Relaxed structures: Ga3AlSb3N

In Ga3AlSb3N, a fraction x of the Sb atoms was replaced by P. Every composition used one cell of 8 atoms with 3 of these sites, and the atoms and the lattice relaxed.

Ga3AlSb3N (Pmm2), relaxed in BEEF-vdW (VASP):
{"group": "Pmm2", "cell": {"a": 4.022, "b": 8.434, "c": 5.718}, "sites": [["Al", "1d", 0.5, 0.5, 0.6055], ["Ga", "1c", 0.5, 0, 0.4543], ["Ga", "2g", 0, 0.3039, 0.9582], ["N", "1b", 0, 0.5, 0.749], ["Sb", "1a", 0, 0, 0.7557], ["Sb", "2h", 0.5, 0.2807, 0.2596]]}

Ga3AlSb3N (Pmm2), relaxed in r2SCAN+SOC (our DFT code):
{"group": "Pmm2", "cell": {"a": 3.98, "b": 8.269, "c": 5.598}, "sites": [["Al", "1d", 0.5, 0.5, 0.6071], ["Ga", "1c", 0.5, 0, 0.4554], ["Ga", "2g", 0, 0.3025, 0.9587], ["N", "1b", 0, 0.5, 0.751], ["Sb", "1a", 0, 0, 0.7534], ["Sb", "2h", 0.5, 0.2798, 0.2578]]}

Ga3AlSb3N (Pmm2), relaxed in WC (SIESTA):
{"group": "Pmm2", "cell": {"a": 3.979, "b": 8.312, "c": 5.611}, "sites": [["Al", "1d", 0.5, 0.5, 0.6131], ["Ga", "1c", 0.5, 0, 0.451], ["Ga", "2g", 0, 0.3027, 0.9568], ["N", "1b", 0, 0.5, 0.747], ["Sb", "1a", 0, 0, 0.7561], ["Sb", "2h", 0.5, 0.2826, 0.2596]]}

Ga3AlSb2PN (Pm), relaxed in PBEsol (our DFT code):
{"group": "Pm", "cell": {"a": 5.412, "b": 3.802, "c": 8.006, "beta": 90.12}, "sites": [["Al", "1b", 0.5984, 0.5, 0.4807], ["Ga", "1a", 0.9404, 0, 0.6945], ["Ga", "1a", 0.9991, 0, 0.298], ["Ga", "1b", 0.4344, 0.5, 0.026], ["N", "1a", 0.7496, 0, 0.4815], ["P", "1b", 0.2575, 0.5, 0.2891], ["Sb", "1a", 0.7572, 0, 0.0054], ["Sb", "1b", 0.2633, 0.5, 0.7248]]}

Ga3AlSb2PN (Pm), relaxed in BEEF-vdW (VASP):
{"group": "Pm", "cell": {"a": 5.534, "b": 3.871, "c": 8.156, "beta": 90.07}, "sites": [["Al", "1b", 0.5902, 0.5, 0.4812], ["Ga", "1a", 0.9428, 0, 0.6929], ["Ga", "1a", 0.9999, 0, 0.2974], ["Ga", "1b", 0.4399, 0.5, 0.0273], ["N", "1a", 0.7487, 0, 0.481], ["P", "1b", 0.2583, 0.5, 0.2883], ["Sb", "1a", 0.7577, 0, 0.0051], ["Sb", "1b", 0.2625, 0.5, 0.7268]]}

Ga3AlSb2PN (Pm), relaxed in r2SCAN+SOC (our DFT code):
{"group": "Pm", "cell": {"a": 5.431, "b": 3.845, "c": 8.003, "beta": 90.03}, "sites": [["Al", "1b", 0.5927, 0.5, 0.4819], ["Ga", "1a", 0.9447, 0, 0.6948], ["Ga", "1a", 0.9997, 0, 0.2971], ["Ga", "1b", 0.4407, 0.5, 0.0252], ["N", "1a", 0.751, 0, 0.4824], ["P", "1b", 0.2568, 0.5, 0.2865], ["Sb", "1a", 0.7546, 0, 0.0056], ["Sb", "1b", 0.2599, 0.5, 0.7264]]}

Ga3AlSb2PN (Pm), relaxed in HSE06 (our DFT code):
{"group": "Pm", "cell": {"a": 5.42, "b": 3.845, "c": 8.006, "beta": 90.04}, "sites": [["Al", "1b", 0.5933, 0.5, 0.482], ["Ga", "1a", 0.9442, 0, 0.6943], ["Ga", "1a", 0.999, 0, 0.2977], ["Ga", "1b", 0.44, 0.5, 0.0251], ["N", "1a", 0.751, 0, 0.4826], ["P", "1b", 0.2567, 0.5, 0.287], ["Sb", "1a", 0.7555, 0, 0.0053], ["Sb", "1b", 0.2604, 0.5, 0.726]]}

Ga3AlSb2PN (Pm), relaxed in WC (SIESTA):
{"group": "Pm", "cell": {"a": 5.452, "b": 3.838, "c": 8.051, "beta": 90.07}, "sites": [["Al", "1b", 0.5974, 0.5, 0.4809], ["Ga", "1a", 0.9418, 0, 0.6941], ["Ga", "1a", 0.9995, 0, 0.2976], ["Ga", "1b", 0.4355, 0.5, 0.0265], ["N", "1a", 0.7484, 0, 0.4813], ["P", "1b", 0.2572, 0.5, 0.2897], ["Sb", "1a", 0.7572, 0, 0.0054], ["Sb", "1b", 0.2632, 0.5, 0.7246]]}

Ga3AlSbP2N (Pmm2), relaxed in PBEsol (our DFT code):
{"group": "Pmm2", "cell": {"a": 3.671, "b": 7.778, "c": 5.265}, "sites": [["Al", "1d", 0.5, 0.5, 0.5826], ["Ga", "1c", 0.5, 0, 0.4133], ["Ga", "2g", 0, 0.3012, 0.9873], ["N", "1b", 0, 0.5, 0.7503], ["P", "2h", 0.5, 0.2827, 0.2603], ["Sb", "1a", 0, 0, 0.7586]]}

Ga3AlSbP2N (Pmm2), relaxed in r2SCAN+SOC (our DFT code):
{"group": "Pmm2", "cell": {"a": 3.731, "b": 7.735, "c": 5.279}, "sites": [["Al", "1d", 0.5, 0.5, 0.5789], ["Ga", "1c", 0.5, 0, 0.4244], ["Ga", "2g", 0, 0.2995, 0.9887], ["N", "1b", 0, 0.5, 0.751], ["P", "2h", 0.5, 0.2805, 0.2575], ["Sb", "1a", 0, 0, 0.7533]]}

Ga3AlSbP2N (Pmm2), relaxed in HSE06 (our DFT code):
{"group": "Pmm2", "cell": {"a": 3.733, "b": 7.746, "c": 5.274}, "sites": [["Al", "1d", 0.5, 0.5, 0.5792], ["Ga", "1c", 0.5, 0, 0.424], ["Ga", "2g", 0, 0.2999, 0.9881], ["N", "1b", 0, 0.5, 0.7512], ["P", "2h", 0.5, 0.2808, 0.2578], ["Sb", "1a", 0, 0, 0.7539]]}

Ga3AlSbP2N (Pmm2), relaxed in WC (SIESTA):
{"group": "Pmm2", "cell": {"a": 3.706, "b": 7.812, "c": 5.304}, "sites": [["Al", "1d", 0.5, 0.5, 0.5823], ["Ga", "1c", 0.5, 0, 0.4149], ["Ga", "2g", 0, 0.3011, 0.988], ["N", "1b", 0, 0.5, 0.7493], ["P", "2h", 0.5, 0.2831, 0.26], ["Sb", "1a", 0, 0, 0.7576]]}

Ga3AlP3N (Pmm2), relaxed in BEEF-vdW (VASP):
{"group": "Pmm2", "cell": {"a": 3.691, "b": 7.515, "c": 5.217}, "sites": [["Al", "1d", 0.5, 0.5, 0.5669], ["Ga", "1c", 0.5, 0, 0.4742], ["Ga", "2g", 0, 0.2804, 0.9782], ["N", "1b", 0, 0.5, 0.7438], ["P", "1a", 0, 0, 0.7492], ["P", "2h", 0.5, 0.2709, 0.2547]]}

Ga3AlP3N (Pmm2), relaxed in r2SCAN+SOC (our DFT code):
{"group": "Pmm2", "cell": {"a": 3.655, "b": 7.428, "c": 5.151}, "sites": [["Al", "1d", 0.5, 0.5, 0.5701], ["Ga", "1c", 0.5, 0, 0.4733], ["Ga", "2g", 0, 0.2809, 0.9776], ["N", "1b", 0, 0.5, 0.746], ["P", "1a", 0, 0, 0.7483], ["P", "2h", 0.5, 0.2706, 0.2536]]}

Ga3AlP3N (Pmm2), relaxed in WC (SIESTA):
{"group": "Pmm2", "cell": {"a": 3.669, "b": 7.457, "c": 5.177}, "sites": [["Al", "1d", 0.5, 0.5, 0.5718], ["Ga", "1c", 0.5, 0, 0.472], ["Ga", "2g", 0, 0.281, 0.9772], ["N", "1b", 0, 0.5, 0.7448], ["P", "1a", 0, 0, 0.7489], ["P", "2h", 0.5, 0.2718, 0.2541]]}
